Relaxed structures: Pd2Sn4Sb

In Pd2Sn4Sb, one Pd atom in 8 was replaced by Co, Cu or Ag. All runs used one cell of 28 atoms, in which the atoms and the lattice relaxed.

Pd2Sn4Sb (R-3m), relaxed in r2SCAN:
{"group": "R-3m", "cell": {"a": 4.501, "c": 28.875}, "sites": [["Pd", "6c", 0, 0, 0.1033], ["Sb", "3a", 0, 0, 0], ["Sn", "6c", 0, 0, 0.1993], ["Sn", "6c", 0, 0, 0.3954]]}

Pd2Sn4Sb (R-3m), relaxed in PBEsol:
{"group": "R-3m", "cell": {"a": 4.479, "c": 28.574}, "sites": [["Pd", "6c", 0, 0, 0.1026], ["Sb", "3a", 0, 0, 0], ["Sn", "6c", 0, 0, 0.1995], ["Sn", "6c", 0, 0, 0.3952]]}

Pd2Sn4Sb (R-3m), relaxed in r2SCAN+rVV10:
{"group": "R-3m", "cell": {"a": 4.477, "c": 28.756}, "sites": [["Pd", "6c", 0, 0, 0.1032], ["Sb", "3a", 0, 0, 0], ["Sn", "6c", 0, 0, 0.1993], ["Sn", "6c", 0, 0, 0.3953]]}

Pd2Sn4Sb (R-3m), relaxed in HSE06:
{"group": "R-3m", "cell": {"a": 4.495, "c": 28.798}, "sites": [["Pd", "6c", 0, 0, 0.103], ["Sb", "3a", 0, 0, 0], ["Sn", "6c", 0, 0, 0.1993], ["Sn", "6c", 0, 0, 0.3951]]}

Pd2Sn4Sb (R-3m), relaxed in HISS:
{"group": "R-3m", "cell": {"a": 4.478, "c": 28.728}, "sites": [["Pd", "6c", 0, 0, 0.1031], ["Sb", "3a", 0, 0, 0], ["Sn", "6c", 0, 0, 0.1992], ["Sn", "6c", 0, 0, 0.3951]]}

Co substituting for Pd in Pd2Sn4Sb (R-3m), 1 in 8, relaxed in r2SCAN:
{"group": "R3m", "cell": {"a": 9.008, "c": 28.392}, "sites": [["Co", "3a", 0, 0, 0.8995], ["Pd", "3a", 0, 0, 0.0997], ["Pd", "9b", 0.0002, 0.5001, 0.8971], ["Pd", "9b", 0.168, 0.336, 0.438], ["Sb", "3a", 0, 0, 0.9956], ["Sb", "9b", 0.0009, 0.5004, 0.0006], ["Sn", "3a", 0, 0, 0.1981], ["Sn", "3a", 0, 0, 0.3946], ["Sn", "3a", 0, 0, 0.6029], ["Sn", "3a", 0, 0, 0.8047], ["Sn", "9b", 0.0003, 0.5001, 0.8004], ["Sn", "9b", 0.0028, 0.5014, 0.3947], ["Sn", "9b", 0.007, 0.5035, 0.6024], ["Sn", "9b", 0.1726, 0.3451, 0.5352]]}

Co substituting for Pd in Pd2Sn4Sb (R-3m), 1 in 8, relaxed in PBEsol:
{"group": "R3m", "cell": {"a": 8.973, "c": 28.042}, "sites": [["Co", "3a", 0, 0, 0.9011], ["Pd", "3a", 0, 0, 0.0991], ["Pd", "9b", 0.0001, 0.5001, 0.8974], ["Pd", "9b", 0.1682, 0.3364, 0.437], ["Sb", "3a", 0, 0, 0.9967], ["Sb", "9b", 0.0021, 0.501, 0], ["Sn", "3a", 0, 0, 0.1983], ["Sn", "3a", 0, 0, 0.3952], ["Sn", "3a", 0, 0, 0.6037], ["Sn", "3a", 0, 0, 0.8047], ["Sn", "9b", 0.0001, 0.5, 0.7999], ["Sn", "9b", 0.003, 0.5015, 0.3944], ["Sn", "9b", 0.0061, 0.503, 0.603], ["Sn", "9b", 0.1726, 0.3453, 0.5353]]}

Co substituting for Pd in Pd2Sn4Sb (R-3m), 1 in 8, relaxed in r2SCAN+rVV10:
{"group": "R3m", "cell": {"a": 8.961, "c": 28.272}, "sites": [["Co", "3a", 0, 0, 0.9001], ["Pd", "3a", 0, 0, 0.0999], ["Pd", "9b", 0.1667, 0.3334, 0.2304], ["Pd", "9b", 0.168, 0.336, 0.4377], ["Sb", "3a", 0, 0, 0.9962], ["Sb", "9b", 0.0015, 0.5008, 0.0003], ["Sn", "3a", 0, 0, 0.1982], ["Sn", "3a", 0, 0, 0.3949], ["Sn", "3a", 0, 0, 0.6033], ["Sn", "3a", 0, 0, 0.8048], ["Sn", "9b", 0.0001, 0.5001, 0.8003], ["Sn", "9b", 0.0026, 0.5013, 0.3946], ["Sn", "9b", 0.0066, 0.5033, 0.6026], ["Sn", "9b", 0.1726, 0.3452, 0.5351]]}

Co substituting for Pd in Pd2Sn4Sb (R-3m), 1 in 8, relaxed in HSE06:
{"group": "R3m", "cell": {"a": 9.045, "c": 27.99}, "sites": [["Co", "3a", 0, 0, 0.1007], ["Pd", "3a", 0, 0, 0.9058], ["Pd", "9b", 0.0016, 0.5008, 0.8946], ["Pd", "9b", 0.168, 0.336, 0.4354], ["Sb", "3a", 0, 0, 0.0058], ["Sb", "9b", 0.1669, 0.3338, 0.3319], ["Sn", "3a", 0, 0, 0.1946], ["Sn", "3a", 0, 0, 0.3978], ["Sn", "3a", 0, 0, 0.6061], ["Sn", "3a", 0, 0, 0.8037], ["Sn", "9b", 0.0109, 0.5055, 0.7971], ["Sn", "9b", 0.1682, 0.3363, 0.5333], ["Sn", "9b", 0.1703, 0.3406, 0.9389], ["Sn", "9b", 0.1707, 0.3414, 0.7305]]}

Co substituting for Pd in Pd2Sn4Sb (R-3m), 1 in 8, relaxed in HISS:
{"group": "R3m", "cell": {"a": 8.971, "c": 28.245}, "sites": [["Co", "3a", 0, 0, 0.1048], ["Pd", "3a", 0, 0, 0.9112], ["Pd", "9b", 0.1674, 0.3348, 0.226], ["Pd", "9b", 0.1692, 0.3383, 0.4342], ["Sb", "3a", 0, 0, 0.0097], ["Sb", "9b", 0.0014, 0.5007, 0.9962], ["Sn", "3a", 0, 0, 0.1955], ["Sn", "3a", 0, 0, 0.3996], ["Sn", "3a", 0, 0, 0.6076], ["Sn", "3a", 0, 0, 0.8054], ["Sn", "9b", 0.0086, 0.5043, 0.797], ["Sn", "9b", 0.1705, 0.3411, 0.5325], ["Sn", "9b", 0.1721, 0.3442, 0.9375], ["Sn", "9b", 0.1726, 0.3453, 0.732]]}

Cu substituting for Pd in Pd2Sn4Sb (R-3m), 1 in 8, relaxed in r2SCAN:
{"group": "R3m", "cell": {"a": 8.993, "c": 28.843}, "sites": [["Cu", "3a", 0, 0, 0.1066], ["Pd", "3a", 0, 0, 0.9037], ["Pd", "9b", 0.1674, 0.3347, 0.2279], ["Pd", "9b", 0.1679, 0.3359, 0.4356], ["Sb", "3a", 0, 0, 0.0047], ["Sb", "9b", 0.1668, 0.3335, 0.3316], ["Sn", "3a", 0, 0, 0.1999], ["Sn", "3a", 0, 0, 0.3966], ["Sn", "3a", 0, 0, 0.6048], ["Sn", "3a", 0, 0, 0.8034], ["Sn", "9b", 0.0018, 0.5009, 0.7991], ["Sn", "9b", 0.1684, 0.3368, 0.7289], ["Sn", "9b", 0.1685, 0.337, 0.5325], ["Sn", "9b", 0.1693, 0.3386, 0.9378]]}

Cu substituting for Pd in Pd2Sn4Sb (R-3m), 1 in 8, relaxed in PBEsol:
{"group": "R3m", "cell": {"a": 8.95, "c": 28.537}, "sites": [["Cu", "3a", 0, 0, 0.1046], ["Pd", "3a", 0, 0, 0.9011], ["Pd", "9b", 0.1669, 0.3338, 0.2297], ["Pd", "9b", 0.1672, 0.3344, 0.4353], ["Sb", "3a", 0, 0, 0.002], ["Sb", "9b", 0.1671, 0.3342, 0.3327], ["Sn", "3a", 0, 0, 0.1996], ["Sn", "3a", 0, 0, 0.3957], ["Sn", "3a", 0, 0, 0.6044], ["Sn", "3a", 0, 0, 0.8017], ["Sn", "9b", 0.0024, 0.5012, 0.7996], ["Sn", "9b", 0.1676, 0.3351, 0.5327], ["Sn", "9b", 0.1682, 0.3364, 0.9383], ["Sn", "9b", 0.1683, 0.3366, 0.7287]]}

Cu substituting for Pd in Pd2Sn4Sb (R-3m), 1 in 8, relaxed in r2SCAN+rVV10:
{"group": "R3m", "cell": {"a": 8.948, "c": 28.698}, "sites": [["Cu", "3a", 0, 0, 0.8937], ["Pd", "3a", 0, 0, 0.0964], ["Pd", "9b", 0.0013, 0.5007, 0.1052], ["Pd", "9b", 0.0023, 0.5012, 0.8978], ["Sb", "3a", 0, 0, 0.9959], ["Sb", "9b", 0.0007, 0.5003, 0.0014], ["Sn", "3a", 0, 0, 0.1967], ["Sn", "3a", 0, 0, 0.3954], ["Sn", "3a", 0, 0, 0.6037], ["Sn", "3a", 0, 0, 0.8002], ["Sn", "9b", 0.0036, 0.5018, 0.8008], ["Sn", "9b", 0.0038, 0.5019, 0.6046], ["Sn", "9b", 0.0054, 0.5027, 0.3954], ["Sn", "9b", 0.1676, 0.3352, 0.5341]]}

Cu substituting for Pd in Pd2Sn4Sb (R-3m), 1 in 8, relaxed in HSE06:
{"group": "R3m", "cell": {"a": 8.984, "c": 28.792}, "sites": [["Cu", "3a", 0, 0, 0.1072], ["Pd", "3a", 0, 0, 0.9062], ["Pd", "9b", 0.1682, 0.3364, 0.2277], ["Pd", "9b", 0.1687, 0.3374, 0.435], ["Sb", "3a", 0, 0, 0.0059], ["Sb", "9b", 0, 0.5, 0.9977], ["Sn", "3a", 0, 0, 0.2003], ["Sn", "3a", 0, 0, 0.3971], ["Sn", "3a", 0, 0, 0.6057], ["Sn", "3a", 0, 0, 0.8043], ["Sn", "9b", 0.1667, 0.3334, 0.1323], ["Sn", "9b", 0.168, 0.336, 0.7282], ["Sn", "9b", 0.1693, 0.3387, 0.5324], ["Sn", "9b", 0.1701, 0.3401, 0.9376]]}

Cu substituting for Pd in Pd2Sn4Sb (R-3m), 1 in 8, relaxed in HISS:
{"group": "R3m", "cell": {"a": 8.934, "c": 28.829}, "sites": [["Cu", "3a", 0, 0, 0.8907], ["Pd", "3a", 0, 0, 0.0897], ["Pd", "9b", 0.005, 0.5025, 0.107], ["Pd", "9b", 0.0062, 0.5031, 0.899], ["Sb", "3a", 0, 0, 0.9915], ["Sb", "9b", 0.1669, 0.3337, 0.3372], ["Sn", "3a", 0, 0, 0.194], ["Sn", "3a", 0, 0, 0.3931], ["Sn", "3a", 0, 0, 0.6017], ["Sn", "3a", 0, 0, 0.7992], ["Sn", "9b", 0.0013, 0.5007, 0.2015], ["Sn", "9b", 0.005, 0.5025, 0.6045], ["Sn", "9b", 0.0086, 0.5043, 0.8013], ["Sn", "9b", 0.0094, 0.5047, 0.3962]]}

Ag substituting for Pd in Pd2Sn4Sb (R-3m), 1 in 8, relaxed in r2SCAN:
{"group": "R3m", "cell": {"a": 9.038, "c": 29.039}, "sites": [["Ag", "3a", 0, 0, 0.0973], ["Pd", "3a", 0, 0, 0.8917], ["Pd", "9b", 0.002, 0.501, 0.1054], ["Pd", "9b", 0.1667, 0.3334, 0.2324], ["Sb", "3a", 0, 0, 0.9919], ["Sb", "9b", 0.0008, 0.5004, 0.002], ["Sn", "3a", 0, 0, 0.1995], ["Sn", "3a", 0, 0, 0.3948], ["Sn", "3a", 0, 0, 0.6037], ["Sn", "3a", 0, 0, 0.7986], ["Sn", "9b", 0.0022, 0.5011, 0.6038], ["Sn", "9b", 0.0024, 0.5012, 0.2004], ["Sn", "9b", 0.011, 0.5055, 0.3941], ["Sn", "9b", 0.1685, 0.337, 0.136]]}

Ag substituting for Pd in Pd2Sn4Sb (R-3m), 1 in 8, relaxed in PBEsol:
{"group": "R3m", "cell": {"a": 8.996, "c": 28.665}, "sites": [["Ag", "3a", 0, 0, 0.899], ["Pd", "3a", 0, 0, 0.1044], ["Pd", "9b", 0, 0.5, 0.8968], ["Pd", "9b", 0.0016, 0.5008, 0.1014], ["Sb", "3a", 0, 0, 0.0035], ["Sb", "9b", 0.1675, 0.3351, 0.333], ["Sn", "3a", 0, 0, 0.2002], ["Sn", "3a", 0, 0, 0.395], ["Sn", "3a", 0, 0, 0.6044], ["Sn", "3a", 0, 0, 0.7985], ["Sn", "9b", 0.0059, 0.503, 0.1983], ["Sn", "9b", 0.167, 0.3339, 0.1333], ["Sn", "9b", 0.1672, 0.3343, 0.729], ["Sn", "9b", 0.1705, 0.341, 0.9399]]}

Ag substituting for Pd in Pd2Sn4Sb (R-3m), 1 in 8, relaxed in r2SCAN+rVV10:
{"group": "R3m", "cell": {"a": 8.992, "c": 28.879}, "sites": [["Ag", "3a", 0, 0, 0.9025], ["Pd", "3a", 0, 0, 0.1078], ["Pd", "9b", 0.1668, 0.3335, 0.4342], ["Pd", "9b", 0.1677, 0.3353, 0.2283], ["Sb", "3a", 0, 0, 0.0073], ["Sb", "9b", 0.1674, 0.3348, 0.3317], ["Sn", "3a", 0, 0, 0.2013], ["Sn", "3a", 0, 0, 0.3958], ["Sn", "3a", 0, 0, 0.6051], ["Sn", "3a", 0, 0, 0.8004], ["Sn", "9b", 0.0034, 0.5017, 0.1974], ["Sn", "9b", 0.1678, 0.3355, 0.7293], ["Sn", "9b", 0.1679, 0.3357, 0.1329], ["Sn", "9b", 0.1719, 0.3439, 0.9394]]}

Ag substituting for Pd in Pd2Sn4Sb (R-3m), 1 in 8, relaxed in HSE06:
{"group": "R3m", "cell": {"a": 9.025, "c": 29.025}, "sites": [["Ag", "3a", 0, 0, 0.094], ["Pd", "3a", 0, 0, 0.8901], ["Pd", "9b", 0.0012, 0.5006, 0.9002], ["Pd", "9b", 0.0033, 0.5017, 0.1059], ["Sb", "3a", 0, 0, 0.9893], ["Sb", "9b", 0.0008, 0.5004, 0.0029], ["Sn", "3a", 0, 0, 0.1982], ["Sn", "3a", 0, 0, 0.394], ["Sn", "3a", 0, 0, 0.6035], ["Sn", "3a", 0, 0, 0.7979], ["Sn", "9b", 0.0031, 0.5015, 0.6036], ["Sn", "9b", 0.0034, 0.5017, 0.2008], ["Sn", "9b", 0.0131, 0.5066, 0.3943], ["Sn", "9b", 0.1678, 0.3357, 0.1367]]}

Ag substituting for Pd in Pd2Sn4Sb (R-3m), 1 in 8, relaxed in HISS:
{"group": "R3m", "cell": {"a": 8.979, "c": 29.103}, "sites": [["Ag", "3a", 0, 0, 0.0899], ["Pd", "3a", 0, 0, 0.8879], ["Pd", "9b", 0.0026, 0.5013, 0.9013], ["Pd", "9b", 0.0053, 0.5026, 0.1073], ["Sb", "3a", 0, 0, 0.9862], ["Sb", "9b", 0.0004, 0.5002, 0.0045], ["Sn", "3a", 0, 0, 0.196], ["Sn", "3a", 0, 0, 0.3926], ["Sn", "3a", 0, 0, 0.6023], ["Sn", "3a", 0, 0, 0.7971], ["Sn", "9b", 0.0002, 0.5001, 0.8043], ["Sn", "9b", 0.005, 0.5025, 0.201], ["Sn", "9b", 0.0056, 0.5028, 0.6025], ["Sn", "9b", 0.016, 0.508, 0.3951]]}
